Computed properties of BaZn2Si2 (Imm2)

This crystal was modelled from SrZn2Si2 (Imm2; itself made from SrAl4 by substitution) by replacing Sr by Ba.

The geometry is from PBE (VASP, 450 eV cutoff) under symmetry constraints. Values from the machine-learned potential PET-MAD-S 1.6 follow a separate relaxation.

Computing times, on virtual CPUs of a shared server
Method | k-points | One run
PBE (VASP) | 9×9×9 | 1.9 min on 1 CPU
PET-MAD-S 1.6 | n/a | under 1 s on 1 CPU
One run is the wall time to compute the 5-atom cell from scratch, at fixed geometry with those k-points, plus any analysis of its bands, orbitals and charges, which differs between methods.

The density of states is a broadened average over interpolated bands, and can be 20% or more from the value at the Fermi level itself.

The crystal is orthorhombic (Imm2). Its primitive cell in POSCAR format:
BaZn2Si2
1.0
0 -4.4746 0
-4.5022 0 0
2.2511 -2.2373 -5.2286
Si Zn Ba
2 2 1
Direct
0.2538 0.2462 0.4923
0.3747 0.6253 0.2505
0.749 0.751 0.5019
0.6223 0.3777 0.7555
0.0001 0.9999 0.9998

Formation energy (eV/atom): PBE gives −0.212, PET-MAD-S 1.6 gives −0.259
Volume per atom (Å³): PBE gives 21.07, PET-MAD-S 1.6 gives 20.39
Bulk modulus (GPa): PET-MAD-S 1.6 gives 59
Density of states at E_F (states/eV per atom): PBE gives 0.26

It has no band gap in PBE.

At 0 K, PET-MAD-S 1.6 finds no imaginary vibration in a supercell of 40 atoms.